Relaxed structures: TiBr2

The amount of V in a sheet of TiBr2 was varied, by putting it in place of one Ti atom in cells of 36, 24 and 12 atoms. In each cell the atoms and the in-plane lattice relaxed.

A sheet of TiBr2, relaxed in PBEsol:
6
Lattice="3.3616 0 0 0 6.0926 0 0 0 16.8303" pbc="T T F"
Br 1.681 4.23 6.542
Br 0 1.173 6.992
Ti 1.681 2.548 8.448
Ti 0 4.878 8.382
Br 1.681 0.161 9.839
Br 0 3.197 10.289

A sheet of TiBr2, relaxed in HSE06:
6
Lattice="3.3945 0 0 0 6.1804 0 0 0 16.8303" pbc="T T F"
Br 1.697 4.313 6.533
Br 0 1.215 6.992
Ti 1.697 2.622 8.435
Ti 0 4.912 8.396
Br 1.697 0.139 9.838
Br 0 3.221 10.297

A sheet of TiBr2, relaxed in HISS:
6
Lattice="3.3946 0 0 0 6.1723 0 0 0 16.8303" pbc="T T F"
Br 1.697 4.314 6.545
Br 0 1.219 6.998
Ti 1.697 2.628 8.427
Ti 0 4.896 8.403
Br 1.697 0.132 9.832
Br 0 3.21 10.285

V substituting for Ti in a sheet of TiBr2, 8.33% V, spin-polarized, relaxed in PBEsol:
36
Lattice="10.126 6.0594 0 -10.126 6.0594 0 0 0 16.8303" pbc="T T F"
Br -5.088 4.212 6.527
Br 5.088 4.212 6.527
Br -1.68 10.267 6.545
Br 1.68 10.267 6.545
Br -1.68 4.229 6.586
Br 1.68 4.229 6.586
Br 0 1.186 7.012
Br -6.757 7.242 7
Br -3.383 7.227 6.982
Br 0 7.18 7.012
Br 3.383 7.227 6.982
Br 6.757 7.242 7
V 0 4.788 8.361
Ti -6.756 4.856 8.38
Ti -3.433 4.863 8.369
Ti 3.433 4.863 8.369
Ti 6.756 4.856 8.38
Ti -5.048 8.603 8.449
Ti -1.682 8.577 8.444
Ti 1.682 8.577 8.444
Ti 5.048 8.603 8.449
Ti 0 10.906 8.385
Ti -1.692 2.568 8.471
Ti 1.692 2.568 8.471
Br -8.44 6.224 9.841
Br -5.072 6.227 9.848
Br -1.666 6.171 9.796
Br 1.666 6.171 9.796
Br 5.072 6.227 9.848
Br 8.44 6.224 9.841
Br -3.398 3.188 10.292
Br 0 3.204 10.259
Br 3.398 3.188 10.292
Br -3.357 9.226 10.285
Br 0 9.219 10.285
Br 3.357 9.226 10.285

V substituting for Ti in a sheet of TiBr2, 12.5% V, spin-polarized, relaxed in PBEsol:
24
Lattice="6.7639 6.0461 0 -6.7639 6.0461 0 0 0 16.8303" pbc="T T F"
Br -1.676 10.244 6.53
Br 1.676 10.244 6.53
Br -1.681 4.226 6.585
Br 1.681 4.226 6.585
Br 0 1.185 7.005
Br -3.395 7.226 6.996
Br 0 7.165 7.006
Br 3.395 7.226 6.996
V 0 4.779 8.362
Ti -3.433 4.85 8.371
Ti 3.433 4.85 8.371
Ti -1.67 8.567 8.446
Ti 1.67 8.567 8.446
Ti 0 10.886 8.38
Ti -1.687 2.564 8.469
Ti 1.687 2.564 8.469
Br -5.079 6.217 9.848
Br -1.667 6.159 9.797
Br 1.667 6.159 9.797
Br 5.079 6.217 9.848
Br -3.406 3.163 10.285
Br 0 3.202 10.263
Br 3.406 3.163 10.285
Br 0 9.206 10.293

V substituting for Ti in a sheet of TiBr2, 25% V, spin-polarized, relaxed in PBEsol (doubtful: the cell's symmetry or starting geometry may have kept it from a lower structure):
12
Lattice="6.9796 0 0 -3.4898 6.0965 0 0 0 16.8303" pbc="T T F"
Br -1.745 4.227 6.666
Br 1.745 4.227 6.666
Br 3.49 1.137 6.819
Br 0 1.202 7.111
V 0 5.112 8.337
Ti 3.49 4.861 8.428
Ti 2.018 2.447 8.458
Ti 4.961 2.447 8.458
Br 1.783 0.151 9.859
Br 5.197 0.151 9.859
Br 0 3.2 9.975
Br 3.49 3.235 10.346
